Relaxed structures from a DFT study of Sr on C's site in C (Fd-3m)

They can include metastable forms and reference structures, such as a clean host or a free molecule. Learned potentials proposed many of the starting structures, and made any amorphous part.

A periodic cell (C127Sr, net moment 2 μB), relaxed in HSE06:
128
Lattice="7.1195 -7.1195 0 7.1195 0 7.1195 0 -7.1195 7.1195" pbc="T T T"
C 4.855 -3.963 1.341
C 3.137 -2.247 1.325
C 1.542 -0.627 1.511
C 6.397 -5.461 1.678
C 7.597 -8.474 2.244
C 3.985 -4.887 2.234
C 2.224 -3.119 2.224
C 5.744 -6.639 2.286
C 6.686 -7.555 3.121
C 8.457 -5.785 3.126
C 3.109 -4.002 3.113
C 1.329 -2.242 3.132
C 4.892 -2.219 3.11
C 3.136 -0.435 3.136
C 4.859 -5.783 3.155
C 6.68 -3.963 3.16
C 7.566 -10.232 4.002
C 5.791 -8.453 4.005
C 9.344 -8.453 4.009
C 4.003 -6.677 4.01
C 7.567 -6.671 4.012
C 2.229 -4.892 3.993
C 5.779 -4.887 4.027
C 4.002 -3.114 4.004
C 6.68 -9.345 4.897
C 4.901 -7.566 4.897
C 8.457 -7.564 4.899
C 3.147 -5.789 4.867
C 6.677 -5.783 4.903
C 10.24 -5.788 4.898
C 1.339 -3.975 4.866
C 4.895 -4.008 4.899
C 8.46 -4.008 4.898
C 6.681 -2.269 4.854
C 3.109 -2.223 4.892
C 4.857 -0.45 4.855
C 7.596 -11.977 5.747
C 5.789 -10.236 5.79
C 9.348 -10.222 5.782
C 4.011 -8.457 5.787
C 7.566 -8.453 5.787
C 11.106 -8.463 5.777
C 2.27 -6.67 5.752
C 5.788 -6.676 5.788
C 9.345 -6.675 5.787
C 4.017 -4.893 5.784
C 7.567 -4.898 5.788
C 5.779 -3.136 5.778
C 1.634 -5.527 6.417
C 6.403 -0.785 6.357
C 6.686 -11.116 6.692
C 4.9 -9.346 6.678
C 8.458 -9.339 6.677
C 3.128 -7.568 6.682
C 6.678 -7.565 6.677
C 10.232 -7.567 6.674
C 4.902 -5.787 6.677
C 8.458 -5.787 6.676
C 12.014 -5.798 6.688
C 3.147 -3.976 6.679
C 6.677 -4.012 6.674
C 10.24 -4.008 6.678
C 4.859 -2.264 6.674
C 8.459 -2.237 6.675
Sr 7.356 -13.708 7.484
C 12.864 -8.515 7.53
C 5.734 -11.954 7.616
C 9.39 -11.981 7.56
C 4 -10.23 7.569
C 7.568 -10.226 7.571
C 11.122 -10.239 7.566
C 2.258 -8.484 7.588
C 5.787 -8.453 7.566
C 9.345 -8.454 7.567
C 4.012 -6.676 7.566
C 7.566 -6.676 7.566
C 11.119 -6.676 7.567
C 5.788 -4.898 7.566
C 9.344 -4.897 7.565
C 7.568 -3.123 7.561
C 12.019 -7.555 8.445
C 6.686 -2.232 8.445
C 8.453 -11.116 8.459
C 6.676 -9.338 8.459
C 10.24 -9.344 8.455
C 4.9 -7.566 8.456
C 8.458 -7.566 8.456
C 3.128 -5.792 8.457
C 6.678 -5.787 8.455
C 10.232 -5.784 8.457
C 4.9 -4.008 8.456
C 8.458 -4.009 8.454
C 11.131 -12.016 9.346
C 9.35 -10.232 9.348
C 12.91 -10.235 9.343
C 4.008 -8.454 9.344
C 7.568 -8.454 9.345
C 11.133 -8.453 9.343
C 5.787 -6.676 9.344
C 9.345 -6.677 9.344
C 7.566 -4.897 9.343
C 9.376 -13.819 9.372
C 7.551 -11.955 9.413
C 5.777 -10.214 9.355
C 10.241 -11.127 10.237
C 8.459 -9.345 10.235
C 12.024 -9.344 10.233
C 6.676 -7.569 10.229
C 10.24 -7.565 10.234
C 4.899 -5.788 10.236
C 8.458 -5.786 10.23
C 6.68 -4.007 10.235
C 11.119 -13.798 11.12
C 9.349 -12.016 11.13
C 12.909 -12.019 11.126
C 7.567 -10.236 11.126
C 11.131 -10.236 11.126
C 5.778 -8.465 11.106
C 9.35 -8.458 11.122
C 7.568 -6.681 11.117
C 12.023 -11.129 12.019
C 10.241 -9.347 12.016
C 8.453 -7.569 12.006
C 6.686 -5.802 12.007
C 12.855 -13.846 12.846
C 7.553 -8.522 12.847
C 11.131 -12.019 12.909
C 9.35 -10.241 12.906

A periodic cell (C127Sr, net moment 2 μB), relaxed in HSE06:
128
Lattice="7.1195 -7.1195 0 7.1195 0 7.1195 0 -7.1195 7.1195" pbc="T T T"
C 4.859 -3.964 1.337
C 3.147 -2.253 1.331
C 1.634 -0.702 1.593
C 6.397 -5.442 1.659
C 3.985 -4.885 2.233
C 2.229 -3.127 2.227
C 7.596 -8.491 2.262
C 5.734 -6.623 2.285
C 6.686 -7.547 3.123
C 8.453 -5.78 3.123
C 3.109 -4.006 3.118
C 1.339 -2.254 3.144
C 4.895 -2.22 3.111
C 3.147 -0.441 3.143
C 4.855 -5.779 3.157
C 6.68 -3.959 3.157
C 7.566 -10.237 4.007
C 9.348 -8.457 4.017
C 5.789 -8.449 4.003
C 4 -6.67 4.009
C 7.568 -6.668 4.013
C 2.224 -4.895 4
C 5.777 -4.884 4.025
C 4.002 -3.115 4.006
C 6.68 -9.342 4.894
C 4.9 -7.561 4.893
C 8.458 -7.562 4.899
C 3.137 -5.795 4.873
C 6.676 -5.78 4.901
C 10.24 -5.784 4.895
C 1.329 -3.988 4.878
C 4.892 -4.009 4.9
C 8.459 -4.004 4.894
C 6.681 -2.266 4.85
C 3.109 -2.227 4.897
C 4.859 -0.446 4.855
C 7.597 -11.995 5.765
C 5.791 -10.234 5.786
C 9.344 -10.23 5.786
C 4.011 -8.452 5.782
C 7.566 -8.452 5.786
C 11.106 -8.462 5.776
C 2.258 -6.651 5.755
C 5.787 -6.673 5.786
C 9.345 -6.672 5.785
C 4.008 -4.894 5.785
C 7.568 -4.894 5.785
C 5.778 -3.133 5.774
C 6.403 -0.763 6.334
C 1.542 -5.608 6.493
C 6.686 -11.118 6.684
C 4.901 -9.342 6.673
C 8.457 -9.34 6.675
C 3.128 -7.557 6.671
C 6.678 -7.562 6.674
C 10.232 -7.565 6.672
C 4.9 -5.783 6.673
C 8.458 -5.783 6.673
C 12.019 -5.794 6.684
C 3.136 -3.983 6.685
C 6.676 -4.01 6.67
C 10.24 -4.005 6.674
C 4.857 -2.265 6.67
C 8.453 -2.233 6.67
C 9.376 -11.987 7.539
C 12.855 -8.513 7.513
C 5.744 -11.953 7.599
C 4.003 -10.229 7.562
C 7.567 -10.227 7.568
C 11.119 -10.238 7.561
C 2.27 -8.487 7.569
C 5.788 -8.451 7.563
C 9.345 -8.452 7.564
C 4.012 -6.673 7.563
C 7.566 -6.673 7.563
C 11.119 -6.672 7.562
C 5.787 -4.895 7.563
C 9.345 -4.895 7.562
C 7.568 -3.122 7.558
Sr 7.356 -13.875 7.65
C 12.014 -7.551 8.441
C 3.128 -5.782 8.447
C 6.686 -2.232 8.437
C 8.457 -11.113 8.454
C 6.677 -9.336 8.455
C 10.24 -9.341 8.451
C 4.902 -7.562 8.452
C 8.458 -7.562 8.452
C 6.678 -5.784 8.452
C 10.232 -5.781 8.455
C 4.899 -4.003 8.451
C 8.458 -4.009 8.453
C 11.131 -12.012 9.342
C 9.349 -10.228 9.342
C 12.909 -10.232 9.339
C 4.017 -8.455 9.346
C 7.567 -8.451 9.341
C 11.131 -8.449 9.339
C 5.788 -6.673 9.341
C 9.344 -6.674 9.342
C 7.566 -4.896 9.341
C 9.39 -13.799 9.378
C 7.551 -11.946 9.403
C 5.779 -10.212 9.352
C 10.241 -11.122 10.232
C 8.46 -9.341 10.231
C 12.023 -9.339 10.229
C 6.677 -7.565 10.227
C 10.24 -7.561 10.23
C 4.9 -5.783 10.231
C 8.458 -5.785 10.23
C 6.68 -4.004 10.232
C 11.122 -13.792 11.119
C 9.35 -12.011 11.127
C 12.91 -12.016 11.123
C 7.567 -10.232 11.122
C 11.131 -10.233 11.122
C 5.779 -8.461 11.103
C 9.35 -8.453 11.117
C 7.568 -6.678 11.116
C 12.024 -11.125 12.015
C 10.241 -9.342 12.011
C 8.459 -7.564 12.002
C 6.686 -5.794 12.007
C 12.864 -13.828 12.843
C 7.553 -8.512 12.836
C 11.133 -12.015 12.905
C 9.35 -10.236 12.901

A periodic cell (C127Sr), relaxed in DD-RSH-CAM:
128
Lattice="7.1195 -7.1195 0 7.1195 0 7.1195 0 -7.1195 7.1195" pbc="T T T"
C 4.839 -3.945 1.345
C 3.146 -2.255 1.317
C 1.57 -0.678 1.468
C 6.327 -5.399 1.707
C 7.604 -8.485 2.229
C 3.971 -4.878 2.239
C 2.226 -3.121 2.222
C 5.709 -6.611 2.306
C 6.683 -7.544 3.114
C 8.441 -5.79 3.11
C 3.102 -4 3.118
C 1.334 -2.242 3.131
C 4.891 -2.211 3.117
C 3.132 -0.443 3.129
C 4.838 -5.771 3.173
C 6.662 -3.947 3.169
C 7.57 -10.236 4.002
C 5.792 -8.453 3.995
C 9.345 -8.455 4.008
C 3.997 -6.675 4.01
C 7.563 -6.67 4.008
C 2.225 -4.896 3.998
C 5.768 -4.878 4.037
C 3.998 -3.11 4.008
C 6.683 -9.346 4.889
C 4.902 -7.567 4.887
C 8.457 -7.564 4.894
C 3.142 -5.802 4.867
C 6.674 -5.782 4.901
C 10.241 -5.79 4.889
C 1.332 -3.988 4.878
C 4.89 -4.001 4.907
C 8.461 -4.013 4.887
C 6.687 -2.26 4.857
C 3.111 -2.222 4.896
C 4.875 -0.445 4.873
C 2.273 -6.676 5.735
C 7.602 -12.01 5.758
C 5.793 -10.24 5.783
C 9.344 -10.23 5.783
C 4.018 -8.461 5.775
C 7.566 -8.454 5.782
C 11.116 -8.456 5.781
C 5.787 -6.677 5.782
C 9.345 -6.674 5.781
C 4.008 -4.896 5.782
C 7.568 -4.898 5.782
C 5.783 -3.125 5.779
C 6.529 -0.715 6.404
C 1.553 -5.652 6.461
C 6.683 -11.122 6.69
C 4.903 -9.348 6.668
C 8.457 -9.341 6.672
C 3.137 -7.576 6.66
C 6.679 -7.565 6.671
C 10.234 -7.564 6.672
C 4.901 -5.787 6.67
C 8.459 -5.787 6.671
C 12.02 -5.79 6.694
C 3.132 -3.988 6.677
C 6.679 -4.012 6.668
C 10.243 -4.012 6.669
C 4.874 -2.246 6.673
C 8.472 -2.25 6.659
C 9.371 -12.011 7.527
C 12.895 -8.495 7.523
C 5.711 -11.93 7.618
C 3.999 -10.228 7.561
C 7.563 -10.227 7.566
C 11.125 -10.236 7.557
C 2.281 -8.51 7.555
C 5.787 -8.454 7.559
C 9.346 -8.454 7.562
C 4.013 -6.683 7.554
C 7.567 -6.677 7.56
C 11.12 -6.671 7.565
C 5.788 -4.899 7.559
C 9.346 -4.897 7.559
C 7.575 -3.126 7.552
Sr 7.315 -13.693 7.712
C 8.443 -11.123 8.447
C 10.241 -9.346 8.447
C 4.901 -7.566 8.449
C 8.459 -7.565 8.45
C 12.018 -7.541 8.446
C 3.122 -5.799 8.436
C 6.68 -5.787 8.449
C 4.9 -4.008 8.447
C 8.46 -4.011 8.449
C 6.694 -2.234 8.435
C 6.674 -9.335 8.454
C 10.228 -5.781 8.455
C 9.372 -13.83 9.342
C 11.127 -12.022 9.333
C 9.346 -10.24 9.335
C 12.913 -10.238 9.334
C 4.01 -8.456 9.34
C 7.568 -8.454 9.339
C 11.134 -8.453 9.335
C 5.789 -6.677 9.338
C 9.346 -6.677 9.34
C 7.568 -4.899 9.338
C 7.526 -11.935 9.418
C 5.768 -10.199 9.358
C 10.24 -11.132 10.222
C 8.461 -9.348 10.224
C 12.027 -9.346 10.223
C 6.679 -7.567 10.226
C 10.243 -7.567 10.226
C 4.901 -5.789 10.228
C 8.46 -5.787 10.227
C 6.683 -4.008 10.229
C 11.126 -13.798 11.119
C 9.346 -12.021 11.114
C 12.913 -12.022 11.119
C 7.567 -10.23 11.126
C 11.133 -10.242 11.114
C 5.784 -8.457 11.112
C 9.354 -8.463 11.108
C 7.574 -6.684 11.112
C 12.028 -11.132 12.01
C 10.247 -9.353 12.002
C 8.471 -7.576 11.99
C 6.694 -5.8 12.005
C 7.583 -8.519 12.838
C 12.899 -13.832 12.865
C 11.135 -12.02 12.901
C 9.355 -10.25 12.892

A periodic cell (C127Sr, net moment 2 μB), relaxed in DD-RSH-CAM:
128
Lattice="7.1195 -7.1195 0 7.1195 0 7.1195 0 -7.1195 7.1195" pbc="T T T"
C 4.86 -3.965 1.335
C 3.147 -2.253 1.33
C 1.634 -0.702 1.592
C 6.404 -5.444 1.652
C 3.986 -4.886 2.232
C 2.229 -3.127 2.227
C 7.596 -8.492 2.262
C 5.736 -6.622 2.283
C 6.687 -7.547 3.122
C 8.453 -5.78 3.122
C 3.11 -4.007 3.117
C 1.339 -2.254 3.144
C 4.896 -2.221 3.11
C 3.147 -0.441 3.143
C 4.857 -5.78 3.154
C 6.682 -3.961 3.155
C 7.566 -10.237 4.007
C 9.348 -8.457 4.016
C 5.789 -8.449 4.002
C 4 -6.67 4.009
C 7.568 -6.668 4.012
C 2.224 -4.896 4
C 5.778 -4.885 4.023
C 4.002 -3.116 4.005
C 6.681 -2.267 4.849
C 6.68 -9.342 4.894
C 4.899 -7.561 4.893
C 8.458 -7.563 4.899
C 3.136 -5.795 4.874
C 6.676 -5.78 4.9
C 10.24 -5.784 4.895
C 1.328 -3.988 4.878
C 4.893 -4.011 4.899
C 8.459 -4.004 4.894
C 3.109 -2.228 4.896
C 4.859 -0.446 4.854
C 7.597 -11.995 5.766
C 5.79 -10.233 5.786
C 9.344 -10.23 5.785
C 4.011 -8.452 5.783
C 7.566 -8.452 5.786
C 11.105 -8.462 5.775
C 5.787 -6.673 5.785
C 9.345 -6.672 5.785
C 2.256 -6.648 5.758
C 4.008 -4.895 5.785
C 7.567 -4.895 5.784
C 5.777 -3.135 5.774
C 6.398 -0.769 6.332
C 1.541 -5.605 6.5
C 6.686 -11.117 6.684
C 4.9 -9.341 6.673
C 8.458 -9.34 6.675
C 3.128 -7.557 6.672
C 6.678 -7.562 6.674
C 10.231 -7.565 6.671
C 4.901 -5.783 6.673
C 8.458 -5.784 6.673
C 12.019 -5.794 6.684
C 3.137 -3.983 6.685
C 6.676 -4.011 6.67
C 10.24 -4.005 6.674
C 4.856 -2.266 6.669
C 8.453 -2.233 6.67
C 9.377 -11.985 7.54
C 12.853 -8.514 7.513
Sr 7.353 -13.882 7.647
C 5.745 -11.953 7.599
C 4.003 -10.229 7.563
C 7.567 -10.226 7.567
C 11.119 -10.238 7.559
C 2.27 -8.487 7.569
C 5.788 -8.451 7.563
C 9.344 -8.452 7.564
C 4.012 -6.673 7.563
C 7.566 -6.673 7.563
C 11.119 -6.673 7.562
C 5.787 -4.896 7.563
C 9.345 -4.896 7.562
C 7.568 -3.123 7.558
C 12.014 -7.551 8.44
C 3.128 -5.781 8.447
C 6.686 -2.233 8.436
C 8.459 -11.112 8.454
C 6.677 -9.337 8.455
C 10.24 -9.341 8.451
C 4.903 -7.562 8.452
C 8.458 -7.562 8.453
C 6.678 -5.784 8.452
C 10.232 -5.782 8.455
C 4.899 -4.003 8.45
C 8.458 -4.01 8.452
C 11.131 -12.012 9.342
C 9.349 -10.227 9.342
C 12.909 -10.232 9.339
C 4.017 -8.456 9.345
C 7.567 -8.451 9.341
C 11.13 -8.45 9.339
C 5.788 -6.673 9.341
C 9.344 -6.674 9.342
C 7.566 -4.896 9.342
C 9.389 -13.799 9.376
C 7.552 -11.947 9.401
C 5.779 -10.213 9.351
C 10.241 -11.121 10.232
C 8.46 -9.341 10.231
C 12.023 -9.339 10.229
C 6.677 -7.565 10.226
C 10.24 -7.561 10.231
C 4.901 -5.783 10.231
C 8.458 -5.785 10.23
C 6.68 -4.004 10.232
C 11.122 -13.792 11.119
C 9.349 -12.011 11.126
C 12.91 -12.016 11.124
C 7.566 -10.232 11.122
C 11.13 -10.232 11.123
C 5.779 -8.462 11.102
C 9.349 -8.452 11.118
C 7.567 -6.678 11.117
C 12.024 -11.125 12.015
C 10.241 -9.342 12.012
C 8.457 -7.563 12.004
C 6.686 -5.794 12.008
C 12.863 -13.829 12.843
C 7.551 -8.512 12.836
C 11.133 -12.015 12.905
C 9.349 -10.237 12.901
